Relaxed structures: CsCdCl3

In CsCdCl3, a fraction x of the Cs atoms was replaced by K. Every composition used one cell of 10 atoms with 2 of these sites, and the atoms and the lattice relaxed.

CsCdCl3 (Pm-3m), relaxed in revPBE+D3(BJ) (SIESTA):
{"group": "Pm-3m", "cell": {"a": 5.312}, "sites": [["Cd", "1b", 0.5, 0.5, 0.5], ["Cl", "3c", 0, 0.5, 0.5], ["Cs", "1a", 0, 0, 0]]}

CsKCd2Cl6 (Fm-3m), unstable to distortion according to a learned potential, relaxed in revPBE+D3(BJ) (SIESTA):
{"group": "Fm-3m", "cell": {"a": 10.543}, "sites": [["Cd", "8c", 0.25, 0.25, 0.25], ["Cl", "24d", 0, 0.25, 0.25], ["Cs", "4b", 0, 0, 0.5], ["K", "4a", 0, 0, 0]]}

KCdCl3 (Pm-3m), relaxed in PBEsol (VASP):
{"group": "Pm-3m", "cell": {"a": 5.158}, "sites": [["Cd", "1b", 0.5, 0.5, 0.5], ["Cl", "3c", 0, 0.5, 0.5], ["K", "1a", 0, 0, 0]]}

KCdCl3 (Pm-3m), relaxed in revPBE+D3(BJ) (SIESTA):
{"group": "Pm-3m", "cell": {"a": 5.229}, "sites": [["Cd", "1b", 0.5, 0.5, 0.5], ["Cl", "3c", 0, 0.5, 0.5], ["K", "1a", 0, 0, 0]]}
